Relaxed structures: Mg2WRh3

In Mg2WRh3, one Rh atom in 12 (next to 8 Mg and 4 Rh) was replaced by Ru or Au. All runs used one cell of 24 atoms, in which the atoms and the lattice relaxed.

Mg2WRh3 (P4/mmm), relaxed in r2SCAN (our DFT code):
{"group": "P4/mmm", "cell": {"a": 2.925, "c": 10.297}, "sites": [["Mg", "2g", 0, 0, 0.3392], ["Rh", "1d", 0.5, 0.5, 0.5], ["Rh", "2h", 0.5, 0.5, 0.1668], ["W", "1a", 0, 0, 0]]}

Mg2WRh3 (P4/mmm), relaxed in PBEsol (our DFT code):
{"group": "P4/mmm", "cell": {"a": 2.898, "c": 10.429}, "sites": [["Mg", "2g", 0, 0, 0.3376], ["Rh", "1d", 0.5, 0.5, 0.5], ["Rh", "2h", 0.5, 0.5, 0.1648], ["W", "1a", 0, 0, 0]]}

Mg2WRh3 (P4/mmm), relaxed in BEEF-vdW (VASP):
{"group": "P4/mmm", "cell": {"a": 2.955, "c": 10.488}, "sites": [["Mg", "2g", 0, 0, 0.3379], ["Rh", "1d", 0.5, 0.5, 0.5], ["Rh", "2h", 0.5, 0.5, 0.1656], ["W", "1a", 0, 0, 0]]}

Mg2WRh3 (P4/mmm), relaxed in r2SCAN+SOC (our DFT code):
{"group": "P4/mmm", "cell": {"a": 2.925, "c": 10.301}, "sites": [["Mg", "2g", 0, 0, 0.3391], ["Rh", "1d", 0.5, 0.5, 0.5], ["Rh", "2h", 0.5, 0.5, 0.1668], ["W", "1a", 0, 0, 0]]}

Mg2WRh3 (P4/mmm), relaxed in HSE06 (our DFT code):
{"group": "P4/mmm", "cell": {"a": 2.918, "c": 10.237}, "sites": [["Mg", "2g", 0, 0, 0.3397], ["Rh", "1d", 0.5, 0.5, 0.5], ["Rh", "2h", 0.5, 0.5, 0.1673], ["W", "1a", 0, 0, 0]]}

Ru substituting for Rh (next to 8 Mg and 4 Rh) in Mg2WRh3 (P4/mmm), 1 in 12, relaxed in r2SCAN (our DFT code):
{"group": "I4/mmm", "cell": {"a": 5.839, "c": 20.734}, "sites": [["Mg", "16m", 0.2494, 0.2494, 0.0812], ["Rh", "2a", 0, 0, 0], ["Rh", "4c", 0, 0.5, 0], ["Rh", "4e", 0, 0, 0.1672], ["Rh", "4e", 0, 0, 0.3331], ["Rh", "8g", 0, 0.5, 0.1671], ["Ru", "2b", 0, 0, 0.5], ["W", "8f", 0.25, 0.25, 0.25]]}

Ru substituting for Rh (next to 8 Mg and 4 Rh) in Mg2WRh3 (P4/mmm), 1 in 12, relaxed in PBEsol (our DFT code):
{"group": "I4/mmm", "cell": {"a": 5.788, "c": 20.963}, "sites": [["Mg", "16m", 0.2493, 0.2493, 0.0818], ["Rh", "2a", 0, 0, 0], ["Rh", "4c", 0, 0.5, 0], ["Rh", "4e", 0, 0, 0.1681], ["Rh", "4e", 0, 0, 0.3323], ["Rh", "8g", 0, 0.5, 0.168], ["Ru", "2b", 0, 0, 0.5], ["W", "8f", 0.25, 0.25, 0.25]]}

Ru substituting for Rh (next to 8 Mg and 4 Rh) in Mg2WRh3 (P4/mmm), 1 in 12, relaxed in BEEF-vdW (VASP):
{"group": "I4/mmm", "cell": {"a": 5.901, "c": 21.087}, "sites": [["Mg", "16m", 0.2495, 0.2495, 0.0817], ["Rh", "2a", 0, 0, 0], ["Rh", "4c", 0, 0.5, 0], ["Rh", "4e", 0, 0, 0.1677], ["Rh", "4e", 0, 0, 0.3327], ["Rh", "8g", 0, 0.5, 0.1676], ["Ru", "2b", 0, 0, 0.5], ["W", "8f", 0.25, 0.25, 0.25]]}

Ru substituting for Rh (next to 8 Mg and 4 Rh) in Mg2WRh3 (P4/mmm), 1 in 12, relaxed in r2SCAN+SOC (our DFT code):
{"group": "I4/mmm", "cell": {"a": 5.843, "c": 20.709}, "sites": [["Mg", "16m", 0.2494, 0.2494, 0.0812], ["Rh", "2a", 0, 0, 0], ["Rh", "4c", 0, 0.5, 0], ["Rh", "4e", 0, 0, 0.1672], ["Rh", "4e", 0, 0, 0.3331], ["Rh", "8g", 0, 0.5, 0.1671], ["Ru", "2b", 0, 0, 0.5], ["W", "8f", 0.25, 0.25, 0.25]]}

Ru substituting for Rh (next to 8 Mg and 4 Rh) in Mg2WRh3 (P4/mmm), 1 in 12, relaxed in HSE06 (our DFT code):
{"group": "I4/mmm", "cell": {"a": 5.839, "c": 20.482}, "sites": [["Mg", "16m", 0.2496, 0.2496, 0.0806], ["Rh", "2a", 0, 0, 0], ["Rh", "4c", 0, 0.5, 0], ["Rh", "4e", 0, 0, 0.1666], ["Rh", "4e", 0, 0, 0.3335], ["Rh", "8g", 0, 0.5, 0.1665], ["Ru", "2b", 0, 0, 0.5], ["W", "8f", 0.25, 0.25, 0.25]]}

Au substituting for Rh (next to 8 Mg and 4 Rh) in Mg2WRh3 (P4/mmm), 1 in 12, relaxed in r2SCAN (our DFT code):
{"group": "I4/mmm", "cell": {"a": 5.833, "c": 20.993}, "sites": [["Au", "2b", 0, 0, 0.5], ["Mg", "16m", 0.2465, 0.2465, 0.0824], ["Rh", "2a", 0, 0, 0], ["Rh", "4c", 0, 0.5, 0], ["Rh", "4e", 0, 0, 0.1681], ["Rh", "4e", 0, 0, 0.3316], ["Rh", "8g", 0, 0.5, 0.1675], ["W", "8f", 0.25, 0.25, 0.25]]}

Au substituting for Rh (next to 8 Mg and 4 Rh) in Mg2WRh3 (P4/mmm), 1 in 12, relaxed in PBEsol (our DFT code):
{"group": "I4/mmm", "cell": {"a": 5.79, "c": 21.141}, "sites": [["Au", "2b", 0, 0, 0.5], ["Mg", "16m", 0.2467, 0.2467, 0.0829], ["Rh", "2a", 0, 0, 0], ["Rh", "4c", 0, 0.5, 0], ["Rh", "4e", 0, 0, 0.1689], ["Rh", "4e", 0, 0, 0.3309], ["Rh", "8g", 0, 0.5, 0.1683], ["W", "8f", 0.25, 0.25, 0.25]]}

Au substituting for Rh (next to 8 Mg and 4 Rh) in Mg2WRh3 (P4/mmm), 1 in 12, relaxed in BEEF-vdW (VASP):
{"group": "I4/mmm", "cell": {"a": 5.901, "c": 21.311}, "sites": [["Au", "2b", 0, 0, 0.5], ["Mg", "16m", 0.2463, 0.2463, 0.0829], ["Rh", "2a", 0, 0, 0], ["Rh", "4c", 0, 0.5, 0], ["Rh", "4e", 0, 0, 0.1687], ["Rh", "4e", 0, 0, 0.3312], ["Rh", "8g", 0, 0.5, 0.168], ["W", "8f", 0.25, 0.25, 0.25]]}

Au substituting for Rh (next to 8 Mg and 4 Rh) in Mg2WRh3 (P4/mmm), 1 in 12, relaxed in r2SCAN+SOC (our DFT code):
{"group": "I4/mmm", "cell": {"a": 5.832, "c": 20.989}, "sites": [["Au", "2b", 0, 0, 0.5], ["Mg", "16m", 0.2467, 0.2467, 0.0824], ["Rh", "2a", 0, 0, 0], ["Rh", "4c", 0, 0.5, 0], ["Rh", "4e", 0, 0, 0.168], ["Rh", "4e", 0, 0, 0.3317], ["Rh", "8g", 0, 0.5, 0.1675], ["W", "8f", 0.25, 0.25, 0.25]]}

Au substituting for Rh (next to 8 Mg and 4 Rh) in Mg2WRh3 (P4/mmm), 1 in 12, relaxed in HSE06 (our DFT code):
{"group": "I4/mmm", "cell": {"a": 5.811, "c": 20.956}, "sites": [["Au", "2b", 0, 0, 0.5], ["Mg", "16m", 0.2461, 0.2461, 0.0827], ["Rh", "2a", 0, 0, 0], ["Rh", "4c", 0, 0.5, 0], ["Rh", "4e", 0, 0, 0.168], ["Rh", "4e", 0, 0, 0.3317], ["Rh", "8g", 0, 0.5, 0.1674], ["W", "8f", 0.25, 0.25, 0.25]]}
